Relaxed structures: BaHg2

In BaHg2, one Hg atom in 16 was replaced by Zn, Ga or Au. All runs used one cell of 24 atoms, in which the atoms and the lattice relaxed.

BaHg2 (Imma), relaxed in HSE06:
{"group": "Imma", "cell": {"a": 5.223, "b": 8.173, "c": 9.013}, "sites": [["Ba", "4e", 0, 0.25, 0.9725], ["Hg", "8h", 0, 0.0371, 0.3337]]}

BaHg2 (Imma), relaxed in HSEsol:
{"group": "Imma", "cell": {"a": 5.146, "b": 7.953, "c": 8.788}, "sites": [["Ba", "4e", 0, 0.25, 0.9642], ["Hg", "8h", 0, 0.0474, 0.3342]]}

Zn substituting for Hg in BaHg2 (Imma), 1 in 16, relaxed in r2SCAN:
24
Lattice="5.1528 -8.1494 -0.0136 5.1528 8.1494 0.0136 -5.1528 0.0145 8.9114" pbc="T T T"
Ba 5.161 -2.047 0.252
Ba 5.144 6.103 0.265
Hg 2.576 -4.38 1.476
Hg 7.729 0.3 1.514
Zn 2.576 0.409 1.501
Hg 2.576 3.652 1.494
Hg 0.132 0.317 2.891
Hg 5.021 0.317 2.891
Hg 5.155 -4.391 2.971
Hg 5.151 3.758 2.985
Ba 2.576 -2.032 4.191
Ba 2.576 6.137 4.211
Ba 2.576 -6.143 4.672
Ba 2.576 2.048 4.724
Hg 0.002 -3.75 5.925
Hg -0.03 -0.292 5.924
Hg 5.183 -0.292 5.924
Hg -0.002 4.399 5.938
Hg 2.576 -3.781 7.425
Hg 2.576 -0.307 7.428
Hg 2.576 4.403 7.434
Hg -2.576 -0.203 7.6
Ba -0.017 -6.1 8.644
Ba 0.017 2.05 8.658

Zn substituting for Hg in BaHg2 (Imma), 1 in 16, relaxed in PBEsol:
24
Lattice="5.1123 -7.9184 -0.0233 5.1123 7.9184 0.0233 -5.1123 0.025 8.7042" pbc="T T T"
Ba 5.125 -1.994 0.327
Ba 5.1 5.925 0.351
Hg 2.556 -4.349 1.427
Hg 7.668 0.394 1.464
Zn 2.556 0.491 1.456
Hg 2.556 3.448 1.457
Hg 0.115 0.398 2.84
Hg 4.997 0.398 2.84
Hg 5.112 -4.35 2.907
Hg 5.112 3.568 2.93
Ba 2.556 -1.964 4
Ba 2.556 5.961 4.032
Ba 2.556 -5.961 4.639
Ba 2.556 1.994 4.707
Hg 0.003 -3.542 5.774
Hg -0.028 -0.368 5.781
Hg 5.14 -0.368 5.781
Hg -0.003 4.377 5.798
Hg 2.556 -3.574 7.255
Hg 2.556 -0.387 7.262
Hg 2.556 4.404 7.273
Hg -2.556 -0.287 7.421
Ba -0.014 -5.917 8.351
Ba 0.014 2.002 8.375

Zn substituting for Hg in BaHg2 (Imma), 1 in 16, relaxed in HSE06:
24
Lattice="5.1952 -8.1897 -0.031 5.1952 8.1897 0.031 -5.1952 0.0334 8.9522" pbc="T T T"
Ba 5.203 -2.057 0.258
Ba 5.188 6.133 0.289
Hg 2.598 -4.413 1.477
Hg 7.793 0.319 1.518
Zn 2.598 0.415 1.507
Hg 2.598 3.674 1.509
Hg 0.112 0.334 2.914
Hg 5.083 0.334 2.914
Hg 5.196 -4.418 2.976
Hg 5.194 3.772 3.007
Ba 2.598 -2.033 4.194
Ba 2.598 6.171 4.235
Ba 2.598 -6.157 4.692
Ba 2.598 2.064 4.758
Hg 0.002 -3.745 5.943
Hg -0.026 -0.291 5.954
Hg 5.221 -0.291 5.954
Hg -0.002 4.445 5.974
Hg 2.598 -3.768 7.447
Hg 2.598 -0.305 7.464
Hg 2.598 4.45 7.476
Hg -2.598 -0.207 7.61
Ba -0.016 -6.108 8.662
Ba 0.016 2.082 8.693

Zn substituting for Hg in BaHg2 (Imma), 1 in 16, relaxed in HSEsol:
24
Lattice="5.1159 -7.9909 -0.097 5.1159 7.9909 0.097 -5.1159 0.1058 8.7108" pbc="T T T"
Ba 5.131 -2.02 0.322
Ba 5.101 5.971 0.419
Hg 2.558 -4.387 1.396
Hg 7.674 0.439 1.452
Zn 2.558 0.516 1.453
Hg 2.558 3.491 1.498
Hg 0.104 0.439 2.842
Hg 5.012 0.439 2.842
Hg 5.116 -4.382 2.88
Hg 5.116 3.609 2.977
Ba 2.558 -1.938 3.978
Ba 2.558 6.066 4.077
Ba 2.558 -5.981 4.599
Ba 2.558 2.043 4.738
Hg 0 -3.502 5.733
Hg -0.027 -0.337 5.797
Hg 5.142 -0.337 5.797
Hg 0 4.489 5.83
Hg 2.558 -3.519 7.21
Hg 2.558 -0.343 7.275
Hg 2.558 4.529 7.308
Hg -2.558 -0.246 7.428
Ba -0.01 -5.88 8.291
Ba 0.01 2.111 8.388

Ga substituting for Hg in BaHg2 (Imma), 1 in 16, relaxed in r2SCAN:
24
Lattice="5.1581 -8.1867 -0.0067 5.1581 8.1867 0.0067 -5.1581 0.0072 8.8724" pbc="T T T"
Ba 5.168 -2.054 0.263
Ba 5.148 6.133 0.27
Hg 2.579 -4.414 1.468
Hg 7.737 0.326 1.498
Ga 2.579 0.469 1.489
Hg 2.579 3.584 1.483
Hg 0.113 0.318 2.896
Hg 5.045 0.318 2.896
Hg 5.162 -4.418 2.962
Hg 5.155 3.769 2.968
Ba 2.579 -2.038 4.163
Ba 2.579 6.171 4.183
Ba 2.579 -6.172 4.665
Ba 2.579 2.055 4.71
Hg 0.005 -3.754 5.906
Hg -0.02 -0.315 5.904
Hg 5.179 -0.315 5.904
Hg -0.005 4.433 5.913
Hg 2.579 -3.765 7.403
Hg 2.579 -0.343 7.394
Hg 2.579 4.426 7.394
Hg -2.579 -0.239 7.538
Ba -0.014 -6.137 8.595
Ba 0.014 2.049 8.602

Ga substituting for Hg in BaHg2 (Imma), 1 in 16, relaxed in PBEsol:
24
Lattice="5.1067 -7.9618 -0.0097 5.1067 7.9618 0.0097 -5.1067 0.0105 8.6951" pbc="T T T"
Ba 5.125 -1.999 0.324
Ba 5.088 5.962 0.334
Hg 2.553 -4.367 1.427
Ga 2.553 0.488 1.447
Hg 2.553 3.438 1.445
Hg 7.66 0.402 1.457
Hg 5.11 -4.376 2.91
Hg 0.102 0.386 2.854
Hg 5.005 0.386 2.854
Hg 5.103 3.586 2.92
Ba 2.553 -1.985 4.012
Ba 2.553 5.999 4.029
Ba 2.553 -5.999 4.636
Ba 2.553 2.003 4.692
Hg 0.004 -3.575 5.78
Hg -0.019 -0.376 5.781
Hg 5.125 -0.376 5.781
Hg -0.004 4.387 5.79
Hg 2.553 -3.592 7.257
Hg 2.553 -0.399 7.255
Hg 2.553 4.41 7.255
Hg -2.553 -0.315 7.38
Ba -0.01 -5.962 8.354
Ba 0.01 2 8.364

Ga substituting for Hg in BaHg2 (Imma), 1 in 16, relaxed in HSE06:
24
Lattice="5.1809 -8.2738 -0.0282 5.1809 8.2738 0.0282 -5.1809 0.0306 8.9127" pbc="T T T"
Ba 5.191 -2.075 0.257
Ba 5.171 6.199 0.285
Hg 2.59 -4.447 1.465
Hg 7.771 0.332 1.506
Ga 2.59 0.48 1.496
Hg 2.59 3.617 1.5
Hg 0.112 0.332 2.908
Hg 5.069 0.332 2.908
Hg 5.185 -4.457 2.964
Hg 5.177 3.817 2.992
Ba 2.59 -2.043 4.179
Ba 2.59 6.247 4.225
Ba 2.59 -6.223 4.665
Ba 2.59 2.083 4.732
Hg 0.005 -3.783 5.922
Hg -0.022 -0.303 5.932
Hg 5.203 -0.303 5.932
Hg -0.005 4.491 5.95
Hg 2.59 -3.792 7.425
Hg 2.59 -0.331 7.428
Hg 2.59 4.486 7.435
Hg -2.59 -0.21 7.574
Ba -0.013 -6.179 8.622
Ba 0.013 2.095 8.651

Ga substituting for Hg in BaHg2 (Imma), 1 in 16, relaxed in HSEsol:
24
Lattice="5.1168 -8.0551 -0.052 5.1168 8.0551 0.052 -5.1168 0.0563 8.6739" pbc="T T T"
Ba 5.136 -2.026 0.323
Ba 5.098 6.029 0.375
Hg 2.558 -4.412 1.402
Ga 2.558 0.515 1.442
Hg 7.675 0.434 1.452
Hg 2.558 3.457 1.463
Hg 0.102 0.415 2.843
Hg 5.015 0.415 2.843
Hg 5.119 -4.431 2.885
Hg 5.115 3.624 2.937
Ba 2.558 -1.976 3.983
Ba 2.558 6.097 4.049
Ba 2.558 -6.052 4.599
Ba 2.558 2.041 4.699
Hg 0.004 -3.567 5.744
Hg -0.02 -0.369 5.779
Hg 5.137 -0.369 5.779
Hg -0.004 4.488 5.796
Hg 2.558 -3.577 7.205
Hg 2.558 -0.383 7.241
Hg 2.558 4.517 7.246
Hg -2.558 -0.288 7.366
Ba -0.003 -5.981 8.292
Ba 0.003 2.074 8.344

Au substituting for Hg in BaHg2 (Imma), 1 in 16, relaxed in r2SCAN (doubtful: the cells may differ in a second way, such as a distortion that only some of them made, so their differences needn't come from the stated change):
24
Lattice="5.1223 -8.4257 -0.0008 5.1223 8.4257 0.0008 -5.1223 0.0009 8.9052" pbc="T T T"
Ba 5.202 -6.34 0.031
Ba 5.042 -2.086 0.04
Ba 5.043 2.086 0.032
Ba 5.202 6.34 0.04
Hg 2.561 -4.33 1.476
Au 2.561 0.004 1.48
Hg 7.683 0.007 1.472
Hg 2.561 4.32 1.477
Hg 5.122 -4.218 2.975
Hg 0.027 0.006 2.951
Hg 5.095 0.006 2.951
Hg 5.123 4.208 2.975
Ba 2.561 -2.081 4.369
Ba 2.561 2.083 4.379
Ba 2.561 -6.325 4.466
Ba 2.561 6.326 4.46
Hg 0 -4.206 5.942
Hg 0.011 -0.006 5.941
Hg 5.111 -0.006 5.941
Hg 0 4.22 5.942
Hg 2.561 -4.147 7.416
Hg 2.561 -0.006 7.426
Hg 2.561 4.161 7.417
Hg -2.561 -0.004 7.451

Au substituting for Hg in BaHg2 (Imma), 1 in 16, relaxed in PBEsol (doubtful: the cells may differ in a second way, such as a distortion that only some of them made, so their differences needn't come from the stated change):
24
Lattice="5.076 -8.0705 -0.0008 5.076 8.0705 0.0008 -5.076 0.0008 8.8205" pbc="T T T"
Ba 5.164 -6.069 0.025
Ba 4.989 -2.002 0.042
Ba 4.988 2.002 0.026
Ba 5.163 6.068 0.043
Hg 2.538 -4.176 1.463
Au 2.538 0.006 1.467
Hg 7.614 0.014 1.46
Hg 2.538 4.154 1.464
Hg 5.076 -4.046 2.947
Hg 0.026 0.012 2.921
Hg 5.05 0.012 2.921
Hg 5.076 4.025 2.948
Ba 2.538 -1.996 4.32
Ba 2.538 1.997 4.338
Ba 2.538 -6.058 4.437
Ba 2.538 6.059 4.42
Hg 0 -4.023 5.885
Hg 0.011 -0.011 5.882
Hg 5.065 -0.011 5.882
Hg 0 4.048 5.886
Hg 2.538 -3.933 7.346
Hg 2.538 3.957 7.347
Hg -2.538 -0.01 7.381
Hg 2.538 -0.012 7.357

Au substituting for Hg in BaHg2 (Imma), 1 in 16, relaxed in HSE06 (doubtful: the cells may differ in a second way, such as a distortion that only some of them made, so their differences needn't come from the stated change):
24
Lattice="5.1342 -8.6438 -0.0006 5.1342 8.6438 0.0006 -5.1342 0.0007 8.8977" pbc="T T T"
Ba 5.212 -6.51 0.036
Ba 5.056 -2.133 0.036
Ba 5.057 2.134 0.036
Ba 5.212 6.51 0.036
Hg 2.567 -4.419 1.477
Au 2.567 0 1.479
Hg 7.701 0 1.474
Hg 2.567 4.421 1.478
Hg 0.029 0 2.949
Hg 5.106 0 2.949
Hg 5.134 -4.321 2.971
Hg 5.134 4.323 2.972
Ba 2.567 -2.128 4.371
Ba 2.567 2.129 4.37
Ba 2.567 -6.487 4.456
Ba 2.567 6.488 4.456
Hg 0 -4.322 5.938
Hg 0.009 0.001 5.936
Hg 5.125 0.001 5.936
Hg 0 4.321 5.939
Hg 2.567 -4.257 7.409
Hg -2.567 0.001 7.445
Hg 2.567 0.001 7.418
Hg 2.567 4.258 7.41

Au substituting for Hg in BaHg2 (Imma), 1 in 16, relaxed in HSEsol (doubtful: the cells may differ in a second way, such as a distortion that only some of them made, so their differences needn't come from the stated change):
24
Lattice="5.0599 -8.2924 0.0019 5.0599 8.2924 -0.0019 -5.0599 -0.002 8.8036" pbc="T T T"
Ba 5.139 -6.239 0.045
Ba 4.98 -2.053 0.024
Ba 4.981 2.054 0.043
Ba 5.14 6.239 0.023
Hg 2.53 -4.241 1.462
Au 2.53 -0.01 1.461
Hg 7.59 -0.014 1.453
Hg 2.53 4.265 1.46
Hg 5.061 -4.135 2.942
Hg 0.021 -0.014 2.92
Hg 5.039 -0.014 2.92
Hg 5.059 4.157 2.94
Ba 2.53 -2.05 4.335
Ba 2.53 2.046 4.313
Ba 2.53 -6.223 4.406
Ba 2.53 6.221 4.423
Hg 0 -4.16 5.875
Hg 0.014 0.012 5.874
Hg 5.045 0.012 5.874
Hg 0 4.133 5.873
Hg 2.53 -4.084 7.335
Hg 2.53 0.014 7.343
Hg 2.53 4.052 7.332
Hg -2.53 0.012 7.359
